Relaxed structures: Al5NP3As

Films of Al5NP3As with (010) faces were cut to different thicknesses. Each has the bulk's composition, and bare surfaces. Indices refer to the conventional cell of the ordered crystal (Imm2). On the tetragonal axes of the simpler crystal in which P and As aren't told apart, (010) is of the type {100}. The in-plane lattice was held at the bulk's, and all atoms relaxed.

Al5NP3As (Imm2), relaxed in PBEsol (Quantum ESPRESSO):
{"group": "Imm2", "cell": {"a": 3.762, "b": 3.767, "c": 25.838}, "sites": [["Al", "2a", 0, 0, 0.007], ["Al", "2a", 0, 0, 0.1824], ["Al", "2a", 0, 0, 0.3984], ["Al", "2a", 0, 0, 0.6225], ["Al", "2a", 0, 0, 0.7898], ["As", "2b", 0, 0.5, 0.0645], ["N", "2b", 0, 0.5, 0.6528], ["P", "2b", 0, 0.5, 0.2361], ["P", "2b", 0, 0.5, 0.4526], ["P", "2b", 0, 0.5, 0.8441]]}

The (010) surface of Al5NP3As (Imm2), 3.8 Å film, relaxed in PBEsol (Quantum ESPRESSO):
20
Lattice="3.7624 0 0 0 25.8377 0 0 0 14.8842" pbc="T T F"
As 0 1.074 4.762
Al 1.881 2.306 5.549
P 0 6.945 5.986
N 1.881 4.023 6.118
Al 0 4.654 6.138
P 0 22.116 6.129
P 0 12.246 6.807
Al 0 25.71 6.84
Al 1.881 23.137 6.999
Al 1.881 7.598 7.103
Al 0 20.517 7.781
Al 0 10.218 7.885
Al 1.881 12.792 8.044
P 1.881 25.164 8.078
Al 1.881 17.573 8.746
P 1.881 9.197 8.755
N 0 16.942 8.767
P 1.881 19.864 8.898
Al 0 15.224 9.335
As 1.881 13.993 10.122

The (010) surface of Al5NP3As (Imm2), 5.7 Å film, relaxed in PBEsol (Quantum ESPRESSO):
30
Lattice="3.7624 0 0 0 25.8377 0 0 0 16.7684" pbc="T T F"
As 0 1.665 6.152
P 0 6.014 6.235
P 0 11.47 6.243
P 0 21.94 6.244
Al 1.881 7.197 6.816
Al 1.881 12.667 6.807
N 0 17.108 6.788
Al 1.881 17.643 6.811
Al 1.881 23.125 6.826
Al 1.881 2.919 6.911
Al 0 0.518 8.384
N 1.881 4.084 8.384
Al 0 4.951 8.384
P 1.881 8.949 8.384
Al 0 10.401 8.384
As 1.881 14.537 8.384
Al 0 16.1 8.384
P 1.881 19.419 8.384
Al 0 20.834 8.384
P 1.881 24.897 8.384
Al 1.881 2.919 9.858
Al 1.881 23.125 9.942
Al 1.881 7.197 9.953
Al 1.881 12.667 9.961
N 0 17.108 9.98
Al 1.881 17.643 9.957
P 0 6.014 10.533
P 0 11.47 10.526
P 0 21.94 10.524
As 0 1.665 10.617

The (010) surface of Al5NP3As (Imm2), 7.5 Å film, relaxed in PBEsol (Quantum ESPRESSO):
40
Lattice="3.7624 0 0 0 25.8377 0 0 0 18.6527" pbc="T T F"
P 0 22.082 5.92
P 0 11.296 6.236
As 0 1.933 6.397
N 0 16.985 6.485
Al 1.881 17.456 6.473
P 0 5.974 6.69
Al 1.881 23.126 6.743
Al 1.881 12.5 6.787
Al 1.881 7.14 7.322
Al 1.881 2.958 7.459
Al 0 20.697 7.828
P 1.881 19.306 7.901
Al 0 15.992 8.067
As 1.881 14.468 8.169
Al 0 0.37 8.273
Al 0 10.361 8.403
P 1.881 24.788 8.377
P 1.881 8.983 8.73
Al 0 4.96 8.826
N 1.881 4.083 8.949
N 0 17.002 9.703
Al 1.881 17.879 9.827
P 0 21.902 9.923
Al 1.881 23.28 10.249
P 0 11.869 10.276
Al 1.881 13.289 10.38
As 0 1.55 10.484
Al 1.881 3.073 10.586
P 0 6.387 10.752
Al 1.881 7.778 10.825
Al 0 15.877 11.194
Al 0 20.059 11.331
Al 0 10.207 11.909
Al 0 25.419 11.866
P 1.881 18.892 11.962
N 1.881 4.066 12.167
Al 0 4.538 12.179
As 1.881 14.852 12.256
P 1.881 24.215 12.417
P 1.881 9.163 12.732
